Monoclinic Zn4P2SbAs5 from first principles

Zn4P2SbAs5 was built from Zn2PN3 (Cmc21) by replacing N by Sb, then replacing 83.3% of the Sb by As in an ordered pattern.

How was it computed?
r2SCAN: meta-GGA DFT (VASP), gave the structure
HSE06: hybrid DFT (VASP), at the r2SCAN geometry
PBEsol: plane-wave DFT (VASP), relaxed for itself
PET-OMAD-S: machine-learned potential, relaxed for itself

Computing times, on virtual CPUs of a shared AMD EPYC server
Method | k-points | One run
r2SCAN (VASP) | 5×5×5 | not given
r2SCAN (GPAW) | 5×5×5 | 24 min on 8 CPUs
PBEsol (VASP) | 5×5×5 | not given
HSE06 (VASP) | 6×6×6 | not given
PET-OMAD-S | n/a | under 1 s on 1 CPU
One run is the wall time to compute the 12-atom cell from scratch, at fixed geometry with those k-points, plus any analysis of its bands, orbitals and charges, which differs between methods. HSE06 (VASP) takes its exact exchange from every second k-point along each axis.

Spin-orbit coupling is left out of the properties listed below, though the crystal holds Sb. The formation energy's elemental references include orthorhombic P.

Where are the atoms?
The crystal is monoclinic (Cm). Its primitive cell in extended XYZ format, in Å:
12
Lattice="5.9412 -3.4461 0.0139 5.9412 3.4461 -0.0139 0 -0.0269 6.5818" pbc="T T T"
As 5.941 -1.182 5.664
As 7.855 -2.228 2.519
As 4.012 2.181 5.794
As 4.027 -2.228 2.519
As 7.871 2.181 5.794
Sb 5.941 1.174 2.398
P 5.941 -1.219 3.252
P 5.941 1.061 6.376
Zn 1.974 1.087 0.051
Zn 9.78 -1.041 3.386
Zn 9.908 1.087 0.051
Zn 2.102 -1.041 3.386

What is known of its stability?
At 0 K, PET-OMAD-S finds no imaginary vibration at the zone centre.

What does the calculation predict?
Property | Method and value
Band gap (eV) | r2SCAN gives 0.26, HSE06 gives 0.63, PBEsol gives 0.00
Formation energy (eV/atom) | r2SCAN gives −0.122, PBEsol gives −0.013, PET-OMAD-S gives −0.030
Volume per atom (Å³) | r2SCAN gives 22.46, PBEsol gives 22.23, PET-OMAD-S gives 22.25
Bulk modulus (GPa) | PET-OMAD-S gives 64